Relaxed structures: SnGe

In SnGe, a fraction x of the Ge atoms was replaced by Si. Every composition used one cell of 6 atoms with 3 of these sites, and the atoms and the lattice relaxed.

SnGe (I-4m2), relaxed in PBEsol (GPAW):
{"group": "I-4m2", "cell": {"a": 4.315, "c": 18.413}, "sites": [["Ge", "2c", 0, 0.5, 0.25], ["Ge", "4e", 0, 0, 0.3225], ["Sn", "2a", 0, 0, 0], ["Sn", "4f", 0, 0.5, 0.5945]]}

Sn3SiGe2 (Imm2), relaxed in PBEsol (GPAW):
{"group": "Imm2", "cell": {"a": 4.267, "b": 4.292, "c": 18.301}, "sites": [["Ge", "2a", 0, 0, 0.6787], ["Ge", "2b", 0, 0.5, 0.752], ["Si", "2a", 0, 0, 0.3227], ["Sn", "2a", 0, 0, 0.9992], ["Sn", "2b", 0, 0.5, 0.0943], ["Sn", "2b", 0, 0.5, 0.4031]]}
